Relaxed structures: HfTiN2

Superlattices of HfTiN2 and HfTiC2 were built with (100) interfaces. Each has n planes of N and then n of C, and n was varied. Indices refer to the conventional cell of the ordered crystal (C2/m). On the cubic axes of the simpler crystal in which Ti and Hf aren't told apart, (100) is of the type {111}. Each stands free: its atoms and lattice relaxed, so the two kinds of layer share one in-plane lattice. The two pure crystals are given unstrained, in the same structure.

HfTiN2 (C2/m), relaxed in PBE (VASP):
{"group": "C2/m", "cell": {"a": 10.324, "b": 3.12, "c": 5.427, "beta": 99.95}, "sites": [["Hf", "4i", 0.123, 0, 0.3668], ["N", "2a", 0, 0, 0], ["N", "2d", 0, 0.5, 0.5], ["N", "4i", 0.2474, 0, 0.7532], ["Ti", "4i", 0.1325, 0.5, 0.8836]]}

HfTiN2 (C2/m), relaxed in WC (SIESTA):
{"group": "C2/m", "cell": {"a": 10.267, "b": 3.102, "c": 5.392, "beta": 99.94}, "sites": [["Hf", "4i", 0.1233, 0, 0.3675], ["N", "2a", 0, 0, 0], ["N", "2d", 0, 0.5, 0.5], ["N", "4i", 0.2471, 0, 0.7554], ["Ti", "4i", 0.1312, 0.5, 0.8829]]}

HfTiCN (C2/m), 1 + 1 superlattice, relaxed in PBE (VASP):
{"group": "C2/m", "cell": {"a": 10.481, "b": 3.153, "c": 5.46, "beta": 100.09}, "sites": [["C", "4i", 0.2478, 0, 0.7618], ["Hf", "4i", 0.1237, 0, 0.3696], ["N", "2a", 0, 0, 0], ["N", "2d", 0, 0.5, 0.5], ["Ti", "4i", 0.131, 0.5, 0.8807]]}

HfTiCN (C2/m), 1 + 1 superlattice, relaxed in WC (SIESTA):
{"group": "C2/m", "cell": {"a": 10.415, "b": 3.136, "c": 5.431, "beta": 100.09}, "sites": [["C", "4i", 0.2476, 0, 0.7624], ["Hf", "4i", 0.1239, 0, 0.3699], ["N", "2a", 0, 0, 0], ["N", "2d", 0, 0.5, 0.5], ["Ti", "4i", 0.1303, 0.5, 0.8804]]}

HfTiCN (Pm), 2 + 2 superlattice, relaxed in WC (SIESTA):
{"group": "Pm", "cell": {"a": 5.435, "b": 3.14, "c": 10.394, "beta": 99.95}, "sites": [["C", "1a", 0.5025, 0, 0.5035], ["C", "1a", 0.7614, 0, 0.2438], ["C", "1b", 0.2356, 0.5, 0.2496], ["C", "1b", 0.999, 0.5, 0.5036], ["Hf", "1a", 0.3684, 0, 0.1237], ["Hf", "1a", 0.6329, 0, 0.877], ["Hf", "1b", 0.3726, 0.5, 0.6261], ["Hf", "1b", 0.626, 0.5, 0.3744], ["N", "1a", 0.2423, 0, 0.7557], ["N", "1a", 0.9998, 0, 0.9962], ["N", "1b", 0.4986, 0.5, 0.9955], ["N", "1b", 0.7605, 0.5, 0.7525], ["Ti", "1a", 0.1228, 0, 0.3755], ["Ti", "1a", 0.876, 0, 0.6205], ["Ti", "1b", 0.1202, 0.5, 0.8718], ["Ti", "1b", 0.8814, 0.5, 0.1307]]}

HfTiC2 (C2/m), relaxed in WC (SIESTA):
{"group": "C2/m", "cell": {"a": 10.499, "b": 3.171, "c": 5.481, "beta": 99.92}, "sites": [["C", "2a", 0, 0, 0], ["C", "2d", 0, 0.5, 0.5], ["C", "4i", 0.2474, 0, 0.7628], ["Hf", "4i", 0.1252, 0, 0.3723], ["Ti", "4i", 0.1251, 0.5, 0.8778]]}
